Relaxed structures: Mg3Au2Ag2

Films of Mg3Au2Ag2 were cut with (11-20) or (10-11) faces. Each has the bulk's composition, and bare surfaces. Indices refer to the conventional cell of the ordered crystal (R-3m). The in-plane lattice was held at the bulk's, and all atoms relaxed.

Mg3Au2Ag2 (R-3m), relaxed in PBEsol:
{"group": "R-3m", "cell": {"a": 4.578, "c": 20.107}, "sites": [["Ag", "6c", 0, 0, 0.143], ["Au", "6c", 0, 0, 0.2842], ["Mg", "3a", 0, 0, 0], ["Mg", "6c", 0, 0, 0.4234]]}

The (11-20) surface of Mg3Au2Ag2 (R-3m), 9.2 Å film, relaxed in r2SCAN:
28
Lattice="7.2609 0.0196 0 -2.9407 7.4088 0 0 0 19.8786" pbc="T T F"
Mg 5.182 0.518 6.414
Mg -1.47 3.704 6.449
Mg -0.861 6.91 6.414
Ag 3.119 2.633 6.531
Ag 1.202 4.796 6.531
Au 0.437 1.708 6.595
Au 3.883 5.721 6.595
Mg 0 0 8.795
Ag 2.658 1.047 8.806
Au 5.321 2.088 8.761
Mg 0.686 3.154 8.829
Mg 3.634 4.275 8.829
Au -1 5.341 8.761
Ag 1.663 6.381 8.806
Mg 5.104 0.57 11.05
Mg -0.784 6.858 11.05
Au 0.47 1.636 11.118
Ag 3.133 2.677 11.072
Mg -1.47 3.704 11.083
Ag 1.187 4.752 11.072
Au 3.85 5.792 11.118
Ag 2.672 1.091 13.347
Au 5.353 2.016 13.283
Au -1.033 5.412 13.283
Ag 1.648 6.337 13.347
Mg 0 0 13.43
Mg 0.609 3.206 13.465
Mg 3.711 4.223 13.465

The (11-20) surface of Mg3Au2Ag2 (R-3m), 9.2 Å film, relaxed in PBEsol:
28
Lattice="7.2061 0.0134 0 -2.9247 7.368 0 0 0 19.8786" pbc="T T F"
Mg 5.133 0.501 6.427
Mg -1.462 3.684 6.425
Mg -0.852 6.881 6.427
Au 0.44 1.707 6.625
Ag 3.098 2.636 6.562
Ag 1.184 4.745 6.562
Au 3.841 5.675 6.625
Au 5.29 2.089 8.739
Au -1.008 5.293 8.739
Mg 0 0 8.807
Ag 2.65 1.045 8.804
Ag 1.631 6.336 8.804
Mg 0.699 3.133 8.86
Mg 3.582 4.248 8.86
Mg 5.044 0.564 11.019
Mg -0.763 6.817 11.019
Au 0.454 1.609 11.14
Ag 3.094 2.652 11.074
Mg -1.462 3.684 11.072
Ag 1.188 4.729 11.074
Au 3.827 5.773 11.14
Ag 2.646 1.061 13.316
Au 5.304 1.991 13.254
Au -1.022 5.391 13.254
Ag 1.635 6.32 13.316
Mg 0 0 13.453
Mg 0.61 3.197 13.452
Mg 3.671 4.185 13.452

The (10-11) surface of Mg3Au2Ag2 (R-3m), 11.7 Å film, relaxed in r2SCAN:
21
Lattice="4.6026 -0.0003 0 -2.2983 6.8859 0 0 0 24.0887" pbc="T T F"
Mg -0.032 2.147 6.65
Au 2.273 6.279 7.287
Ag 2.271 3.461 7.505
Mg 2.279 0.69 8.069
Ag -0.03 4.772 8.469
Au 0.001 2.048 9.375
Mg 2.292 6.136 9.923
Mg 2.299 3.148 10.411
Au 2.293 0.451 10.88
Ag -0.002 4.536 11.34
Mg -0.003 1.565 12.044
Ag 2.3 5.479 12.749
Au 2.304 2.677 13.209
Mg -0.001 6.867 13.677
Mg 0.007 3.878 14.166
Au -0.007 1.081 14.714
Ag 2.328 5.242 15.62
Mg 2.317 2.439 16.02
Ag 0.028 6.554 16.584
Au 0.025 3.735 16.802
Mg 0.026 0.982 17.439

The (10-11) surface of Mg3Au2Ag2 (R-3m), 11.7 Å film, relaxed in PBEsol:
21
Lattice="4.5773 -0.0003 0 -2.2855 6.8322 0 0 0 24.0887" pbc="T T F"
Mg -0.028 2.165 6.666
Au 2.266 6.226 7.313
Ag 2.262 3.442 7.567
Mg 2.27 0.683 8.08
Ag -0.025 4.742 8.497
Au -0.001 2.019 9.374
Mg 2.28 6.071 9.942
Mg 2.286 3.134 10.42
Au 2.28 0.452 10.888
Ag -0.002 4.504 11.342
Mg -0.003 1.552 12.044
Ag 2.288 5.433 12.747
Au 2.291 2.652 13.201
Mg 0 6.803 13.669
Mg 0.006 3.866 14.146
Au -0.005 1.086 14.715
Ag 2.311 5.195 15.592
Mg 2.301 2.421 16.009
Ag 0.023 6.495 16.522
Au 0.02 3.711 16.775
Mg 0.022 0.939 17.422
